Relaxed structures: SrCuZnGe2

Films of SrCuZnGe2 with (100) faces were cut to different thicknesses. Each has the bulk's composition, and bare surfaces. The in-plane lattice was held at the bulk's, and all atoms relaxed.

The (100) surface of SrCuZnGe2 (I-4m2), 4.2 Å film, relaxed in PBEsol (Quantum ESPRESSO):
10
Lattice="10.4682 0 0 0 4.2156 0 0 0 15.113" pbc="T T F"
Ge 9.332 2.108 6.233
Zn 7.967 0 6.372
Sr 5 2.108 6.509
Ge 1.38 2.108 6.605
Cu 2.491 0 7.066
Cu 7.725 2.108 8.047
Ge 6.614 0 8.508
Sr 10.234 0 8.604
Zn 2.733 2.108 8.741
Ge 4.098 0 8.88

The (100) surface of SrCuZnGe2 (I-4m2), 6.3 Å film, relaxed in PBEsol (Quantum ESPRESSO):
15
Lattice="10.4682 0 0 0 4.2156 0 0 0 17.2259" pbc="T T F"
Ge 1.304 2.108 6.265
Zn 8.017 0 6.436
Ge 9.247 2.108 6.42
Sr 5.208 2.108 6.529
Cu 2.413 0 6.76
Ge 3.989 0 8.613
Ge 6.61 0 8.613
Sr 10.406 0 8.613
Zn 2.449 2.108 8.613
Cu 7.913 2.108 8.613
Cu 2.413 0 10.466
Sr 5.208 2.108 10.697
Zn 8.017 0 10.79
Ge 9.247 2.108 10.806
Ge 1.304 2.108 10.961

The (100) surface of SrCuZnGe2 (I-4m2), 8.5 Å film, relaxed in PBEsol (Quantum ESPRESSO):
20
Lattice="10.4682 0 0 0 4.2156 0 0 0 19.3389" pbc="T T F"
Ge 1.246 2.108 6.295
Zn 7.995 0 6.364
Sr 5.329 2.108 6.451
Ge 9.175 2.108 6.548
Cu 2.364 0 6.737
Ge 4.014 0 8.48
Ge 6.618 0 8.486
Zn 2.536 2.108 8.518
Sr 10.408 0 8.689
Cu 7.892 2.108 8.765
Cu 2.658 0 10.573
Sr 5.174 2.108 10.65
Zn 7.77 0 10.82
Ge 1.384 2.108 10.853
Ge 9.248 2.108 10.859
Cu 7.598 2.108 12.602
Ge 3.941 0 12.791
Sr 0.095 0 12.888
Ge 6.48 0 13.044
Zn 2.761 2.108 12.975
